Relaxed structures: ZrWC2

A uniaxial stress strained ZrWC2 along [1-100]. Positive strain is tensile. Indices refer to the conventional cell of the ordered crystal (P-6m2). The atoms and the rest of the lattice relaxed, so that the only stress is the imposed one.

ZrWC2 (P-6m2), -1.2% uniaxial strain along [1-100], relaxed in PBEsol (VASP):
{"group": "Amm2", "cell": {"a": 5.792, "b": 3.049, "c": 5.199}, "sites": [["C", "4c", 0.2729, 0, 0.3325], ["W", "2b", 0.5, 0, 0.6664], ["Zr", "2a", 0, 0, 0.6686]]}

ZrWC2 (P-6m2), +1.2% uniaxial strain along [1-100], relaxed in PBEsol (VASP):
{"group": "Amm2", "cell": {"a": 5.775, "b": 3.027, "c": 5.325}, "sites": [["C", "4c", 0.2732, 0, 0.6659], ["W", "2b", 0.5, 0, 0.3331], ["Zr", "2a", 0, 0, 0.3351]]}

ZrWC2 (P-6m2), +2.4% uniaxial strain along [1-100], relaxed in PBEsol (VASP):
{"group": "Amm2", "cell": {"a": 5.767, "b": 3.017, "c": 5.388}, "sites": [["C", "4c", 0.2733, 0, 0.6653], ["W", "2b", 0.5, 0, 0.3328], ["Zr", "2a", 0, 0, 0.3366]]}

ZrWC2 (P-6m2), +2.4% uniaxial strain along [1-100], other dimensions held, relaxed in PBEsol (VASP):
{"group": "Amm2", "cell": {"a": 5.783, "b": 3.038, "c": 5.388}, "sites": [["C", "4c", 0.2737, 0, 0.6656], ["W", "2b", 0.5, 0, 0.3329], ["Zr", "2a", 0, 0, 0.3359]]}
